Relaxed structures: Cs4TeHI

Films of Cs4TeHI with (100) faces were cut to different thicknesses. Each has the bulk's composition, and bare surfaces. Indices refer to the conventional cell of the ordered crystal (I4mm). The in-plane lattice was held at the bulk's, and all atoms relaxed.

Cs4TeHI (I4mm), relaxed in PBEsol:
{"group": "I4mm", "cell": {"a": 5.639, "c": 19.882}, "sites": [["Cs", "2a", 0, 0, 0.6509], ["Cs", "2a", 0, 0, 0.9999], ["Cs", "4b", 0, 0.5, 0.337], ["H", "2a", 0, 0, 0.8019], ["I", "2a", 0, 0, 0.1922], ["Te", "2a", 0, 0, 0.4634]]}

The (100) surface of Cs4TeHI (I4mm), 5.6 Å film, relaxed in PBEsol:
14
Lattice="19.8811 0 0 0 5.6387 0 0 0 15.8193" pbc="T T F"
Cs 6.02 0 5.232
Cs 10.897 2.819 5.324
H 5.188 2.819 5.68
Te 9.272 0 6.879
I 14.281 2.819 7.042
Cs 2.569 2.819 7.089
Cs 17.028 0 7.674
Cs 7.087 2.819 8.146
Cs 12.51 0 8.731
I 4.341 0 8.777
Te 19.213 2.819 8.94
H 15.129 0 10.14
Cs 0.957 0 10.495
Cs 15.961 2.819 10.587

The (100) surface of Cs4TeHI (I4mm), 5.6 Å film, relaxed in r2SCAN:
14
Lattice="20.1924 0 0 0 5.7678 0 0 0 15.8193" pbc="T T F"
Cs 6.101 0 5.193
Cs 11.062 2.884 5.265
H 5.258 2.884 5.582
Te 9.429 0 6.856
I 14.511 2.884 7.001
Cs 2.614 2.884 7.08
Cs 17.303 0 7.673
Cs 7.207 2.884 8.146
Cs 12.711 0 8.739
I 4.414 0 8.818
Te 19.526 2.884 8.964
H 15.354 0 10.237
Cs 0.966 0 10.554
Cs 16.197 2.884 10.626

The (100) surface of Cs4TeHI (I4mm), 8.5 Å film, relaxed in PBEsol:
21
Lattice="19.8811 0 0 0 5.6387 0 0 0 18.6386" pbc="T T F"
Cs 16.886 0 6.005
H 6.221 2.819 6.32
Cs 6.523 0 6.372
Te 19.141 2.819 6.644
Cs 2.654 2.819 6.695
I 13.649 2.819 6.728
Cs 10.092 2.819 7.047
I 3.86 0 9.319
Te 9.002 0 9.319
Cs 13.454 0 9.319
H 16.32 0 9.319
Cs 19.5 0 9.319
Cs 6.432 2.819 9.319
Cs 16.632 2.819 9.319
Cs 10.092 2.819 11.592
Cs 2.654 2.819 11.944
I 13.649 2.819 11.91
Te 19.141 2.819 11.995
Cs 6.523 0 12.266
H 6.221 2.819 12.318
Cs 16.886 0 12.634

The (100) surface of Cs4TeHI (I4mm), 8.5 Å film, relaxed in r2SCAN:
21
Lattice="20.1924 0 0 0 5.7678 0 0 0 18.6386" pbc="T T F"
Cs 17.002 0 5.96
H 7.003 2.884 6.245
Cs 6.621 0 6.335
Te 19.354 2.884 6.589
Cs 2.555 2.884 6.669
I 13.865 2.884 6.655
Cs 10.175 2.884 6.948
I 3.864 0 9.319
Te 9.138 0 9.319
Cs 13.513 0 9.319
H 16.479 0 9.319
Cs 19.672 0 9.319
Cs 6.619 2.884 9.319
Cs 16.781 2.884 9.319
Cs 10.175 2.884 11.69
Cs 2.555 2.884 11.97
I 13.865 2.884 11.983
Te 19.354 2.884 12.05
Cs 6.621 0 12.304
H 7.003 2.884 12.394
Cs 17.002 0 12.679

The (100) surface of Cs4TeHI (I4mm), 11.3 Å film, relaxed in PBEsol:
28
Lattice="19.8811 0 0 0 5.6387 0 0 0 21.4579" pbc="T T F"
Cs 6.472 0 5.981
H 5.743 2.819 5.972
Cs 16.827 0 6.489
Cs 2.694 2.819 6.529
Cs 10.368 2.819 6.638
I 13.945 2.819 7.089
Te 19.15 2.819 7.252
Te 9.151 0 8.614
I 3.819 0 8.938
Cs 6.615 2.819 8.916
Cs 13.059 0 9.511
H 16.071 0 9.613
Cs 19.782 0 9.616
Cs 16.636 2.819 9.785
Cs 6.696 0 11.672
H 6.131 2.819 11.845
Cs 9.841 2.819 11.842
Cs 3.119 2.819 11.947
Cs 16.555 0 12.541
I 13.76 2.819 12.52
Te 19.092 2.819 12.844
Te 9.209 0 14.206
I 4.005 0 14.369
Cs 0.428 0 14.82
Cs 12.635 0 14.929
Cs 6.887 2.819 14.969
H 15.683 0 15.486
Cs 16.413 2.819 15.477

The (100) surface of Cs4TeHI (I4mm), 11.3 Å film, relaxed in r2SCAN:
28
Lattice="20.1924 0 0 0 5.7678 0 0 0 21.4579" pbc="T T F"
H 5.877 2.884 5.807
Cs 6.558 0 5.871
Cs 17.108 0 6.425
Cs 2.737 2.884 6.428
Cs 10.511 2.884 6.531
I 14.154 2.884 7.024
Te 19.465 2.884 7.208
Te 9.297 0 8.548
Cs 6.713 2.884 8.848
I 3.87 0 8.893
Cs 13.251 0 9.496
H 16.345 0 9.636
Cs 20.07 0 9.621
Cs 16.888 2.884 9.779
Cs 6.791 0 11.679
H 6.249 2.884 11.822
Cs 9.974 2.884 11.837
Cs 3.154 2.884 11.961
Cs 16.809 0 12.61
I 13.966 2.884 12.565
Te 19.394 2.884 12.91
Te 9.369 0 14.25
I 4.058 0 14.434
Cs 0.414 0 14.927
Cs 12.833 0 15.03
Cs 7.012 2.884 15.033
Cs 16.654 2.884 15.587
H 15.974 0 15.65

The (100) surface of Cs4TeHI (I4mm), 14.1 Å film, relaxed in PBEsol:
35
Lattice="19.8811 0 0 0 5.6387 0 0 0 24.2772" pbc="T T F"
Cs 16.895 0 6.037
Cs 6.611 0 6.338
H 6.052 2.819 6.259
Cs 2.768 2.819 6.629
Te 19.19 2.819 6.747
I 13.724 2.819 6.777
Cs 10.153 2.819 7.11
I 3.864 0 9.188
H 16.151 0 9.164
Te 9.095 0 9.258
Cs 13.22 0 9.293
Cs 19.684 0 9.294
Cs 6.507 2.819 9.256
Cs 16.646 2.819 9.283
Cs 6.602 0 12.139
Cs 16.674 0 12.139
Cs 2.824 2.819 12.139
H 5.959 2.819 12.139
Cs 9.906 2.819 12.139
I 13.659 2.819 12.139
Te 19.122 2.819 12.139
Te 9.095 0 15.019
Cs 13.22 0 14.984
Cs 19.684 0 14.984
Cs 6.507 2.819 15.021
Cs 16.646 2.819 14.994
I 3.864 0 15.089
H 16.151 0 15.113
Cs 10.153 2.819 17.167
I 13.724 2.819 17.5
Te 19.19 2.819 17.53
Cs 2.768 2.819 17.648
Cs 6.611 0 17.939
H 6.052 2.819 18.018
Cs 16.895 0 18.241

The (100) surface of Cs4TeHI (I4mm), 14.1 Å film, relaxed in r2SCAN:
35
Lattice="20.1924 0 0 0 5.7678 0 0 0 24.2772" pbc="T T F"
Cs 17.164 0 5.897
H 6.225 2.884 6.122
Cs 6.691 0 6.227
Cs 2.808 2.884 6.521
Te 19.494 2.884 6.628
I 13.923 2.884 6.652
Cs 10.274 2.884 6.974
I 3.912 0 9.144
H 16.406 0 9.12
Te 9.248 0 9.184
Cs 13.405 0 9.226
Cs 19.97 0 9.235
Cs 6.616 2.884 9.195
Cs 16.892 2.884 9.215
Cs 6.725 0 12.139
Cs 16.93 0 12.139
Cs 2.877 2.884 12.139
H 6.14 2.884 12.139
Cs 10.034 2.884 12.139
I 13.867 2.884 12.139
Te 19.43 2.884 12.139
Cs 19.97 0 15.042
I 3.912 0 15.134
Te 9.248 0 15.093
Cs 13.405 0 15.051
Cs 6.616 2.884 15.082
Cs 16.892 2.884 15.063
H 16.406 0 15.157
Cs 10.274 2.884 17.303
I 13.923 2.884 17.625
Te 19.494 2.884 17.649
Cs 2.808 2.884 17.756
Cs 6.691 0 18.05
H 6.225 2.884 18.155
Cs 17.164 0 18.381
